Relaxed structures: Cd2Hg8S5Se5

The amount of Sb in Cd2Hg8S5Se5 was varied, by putting it in place of one Se atom (site 2 of 5) in cells of 40 and 20 atoms. In each cell the atoms and the lattice relaxed.

Cd2Hg8S5Se5 (Cm), relaxed in HISS:
{"group": "Cm", "cell": {"a": 30.235, "b": 4.246, "c": 8.492, "beta": 98.07}, "sites": [["Cd", "2a", 0.4979, 0, 0.2412], ["Cd", "2a", 0.4981, 0, 0.757], ["Hg", "2a", 0.1012, 0, 0.5501], ["Hg", "2a", 0.1039, 0, 0.0524], ["Hg", "2a", 0.1975, 0.5, 0.8462], ["Hg", "2a", 0.1986, 0.5, 0.3517], ["Hg", "2a", 0.3027, 0, 0.1493], ["Hg", "2a", 0.3032, 0, 0.6539], ["Hg", "2a", 0.3966, 0.5, 0.4478], ["Hg", "2a", 0.4001, 0.5, 0.9504], ["S", "2a", 0.1494, 0.5, 0.5737], ["S", "2a", 0.1511, 0.5, 0.0765], ["S", "2a", 0.3506, 0.5, 0.1719], ["S", "2a", 0.3509, 0.5, 0.6787], ["S", "2a", 0.4482, 0, 0.9741], ["Se", "2a", 0.0499, 0, 0.2716], ["Se", "2a", 0.0501, 0, 0.7784], ["Se", "2a", 0.2499, 0, 0.8743], ["Se", "2a", 0.2512, 0, 0.3764], ["Se", "2a", 0.4489, 0, 0.4746]]}

Sb substituting for Se (site 2 of 5) in Cd2Hg8S5Se5 (Cm), 10% Sb, spin-polarized, relaxed in r2SCAN:
40
Lattice="0.0002 8.5237 0.0025 1.1986 -0.0025 -8.4143 -15.5166 -2.1313 -0.0377" pbc="T T T"
Hg -11.064 6.401 -8.105
Hg -11.14 2.129 -7.972
S -9.673 0.021 -7.756
S -9.676 4.242 -7.758
Hg -5.113 2.053 -7.206
Hg -5.131 6.471 -7.209
S -3.606 -0.007 -6.97
S -3.762 4.265 -7.004
Cd 0.877 2.103 -6.375
Cd 0.881 6.415 -6.379
Se -13.108 2.128 -6.166
Se -13.038 6.389 -6.184
Hg -8.493 4.246 -5.461
Hg -8.522 0.007 -5.433
Se -6.946 6.398 -5.252
Se -6.916 2.117 -5.249
Hg -2.663 4.267 -4.721
Hg -2.497 -0.004 -4.623
Se -0.987 2.186 -4.47
Se -0.978 6.337 -4.469
Hg -11.806 2.149 -3.835
Hg -11.828 6.367 -3.738
S -10.357 0.008 -3.646
S -10.315 4.248 -3.637
Hg -5.637 2.128 -2.905
Hg -5.672 6.395 -2.9
S -4.209 -0.01 -2.7
S -4.229 4.269 -2.691
Cd 0.095 2.261 -2.061
Cd 0.097 6.26 -2.058
Se -13.679 2.13 -1.896
Sb -13.82 6.391 -1.906
Hg -9.24 0.017 -1.338
Hg -9.204 4.242 -1.305
Se -7.603 2.115 -1.105
Se -7.636 6.404 -1.101
Hg -2.995 -0.001 -0.421
Hg -3.115 4.263 -0.342
S -1.609 2.17 -0.178
S -1.607 6.353 -0.178

Sb substituting for Se (site 2 of 5) in Cd2Hg8S5Se5 (Cm), 10% Sb, spin-polarized, relaxed in PBEsol:
40
Lattice="0.0001 8.4478 0.0027 1.187 -0.0026 -8.3408 -15.3884 -2.112 -0.0406" pbc="T T T"
Hg -10.973 6.337 -8.016
Hg -11.056 2.113 -7.914
S -9.602 0.021 -7.697
S -9.597 4.201 -7.697
Hg -5.064 2.051 -7.135
Hg -5.083 6.394 -7.134
S -3.586 -0.008 -6.912
S -3.717 4.227 -6.939
Cd 0.868 2.085 -6.324
Cd 0.872 6.358 -6.326
Se -12.999 2.109 -6.114
Se -12.932 6.333 -6.131
Hg -8.461 0.011 -5.404
Hg -8.437 4.207 -5.416
Se -6.865 2.1 -5.204
Se -6.898 6.341 -5.208
Hg -2.624 4.228 -4.668
Hg -2.484 -0.003 -4.594
Se -0.975 2.161 -4.428
Se -0.968 6.285 -4.427
Hg -11.714 2.124 -3.797
Hg -11.713 6.32 -3.72
S -10.267 0.011 -3.615
S -10.238 4.209 -3.606
Hg -5.597 2.101 -2.881
Hg -5.625 6.344 -2.881
S -4.174 -0.009 -2.679
S -4.203 4.23 -2.675
Cd 0.094 2.23 -2.035
Cd 0.097 6.215 -2.034
Se -13.572 2.11 -1.883
Sb -13.697 6.335 -1.892
Hg -9.157 0.012 -1.324
Hg -9.126 4.208 -1.302
Se -7.541 2.098 -1.09
Se -7.568 6.346 -1.088
Hg -2.976 -0.002 -0.413
Hg -3.086 4.227 -0.362
S -1.603 2.149 -0.176
S -1.598 6.299 -0.176

Sb substituting for Se (site 2 of 5) in Cd2Hg8S5Se5 (Cm), 20% Sb, relaxed in r2SCAN:
20
Lattice="0 4.2471 0 -1.1929 0 8.3708 15.7474 -2.1236 0.0801" pbc="T T T"
Hg 3.329 0 0.387
S 4.769 2.124 0.738
Hg 9.302 0 1.238
S 10.754 2.124 1.477
Cd 15.446 0 2.114
Se 1.298 0 2.254
Hg 5.973 2.124 3.025
Se 7.545 0 3.231
Hg 11.895 2.124 3.761
Se 13.508 0 3.96
Hg 2.575 0 4.667
S 4.094 2.124 4.767
Hg 8.834 0 5.575
S 10.279 2.124 5.765
Cd 14.522 0 6.39
Sb 0.576 0 6.524
Hg 5.183 2.124 7.093
Se 6.812 0 7.31
Hg 11.423 2.124 8.092
S 12.877 0 8.309

Sb substituting for Se (site 2 of 5) in Cd2Hg8S5Se5 (Cm), 20% Sb, relaxed in PBEsol:
20
Lattice="0 4.2128 0 -1.1813 0 8.2938 15.6069 -2.1064 0.0812" pbc="T T T"
Hg 3.297 0 0.401
S 4.72 2.106 0.723
Hg 9.234 0 1.241
S 10.662 2.106 1.468
Cd 15.307 0 2.092
Se 1.287 0 2.234
Hg 5.905 2.106 2.987
Se 7.467 0 3.199
Hg 11.797 2.106 3.734
Se 13.392 0 3.929
Hg 2.566 0 4.615
S 4.055 2.106 4.729
Hg 8.752 0 5.517
S 10.181 2.106 5.709
Cd 14.394 0 6.341
Sb 0.572 0 6.462
Hg 5.15 2.106 7.03
Se 6.756 0 7.252
Hg 11.321 2.106 8.007
S 12.755 0 8.235

Sb substituting for Se (site 2 of 5) in Cd2Hg8S5Se5 (Cm), 20% Sb, relaxed in HSE06:
20
Lattice="0 4.235 0 -1.2017 0 8.437 15.6597 -2.1175 0.0517" pbc="T T T"
Hg 3.293 0 0.4
S 4.754 2.117 0.719
Hg 9.241 0 1.255
S 10.703 2.117 1.48
Cd 15.36 0 2.096
Se 1.297 0 2.275
Hg 5.899 2.117 3.023
Se 7.487 0 3.237
Hg 11.829 2.117 3.776
Se 13.43 0 3.969
Hg 2.551 0 4.678
S 4.082 2.117 4.817
Hg 8.75 0 5.581
S 10.207 2.117 5.779
Cd 14.414 0 6.417
Sb 0.598 0 6.569
Hg 5.16 2.117 7.143
Se 6.787 0 7.371
Hg 11.319 2.117 8.118
S 12.778 0 8.346
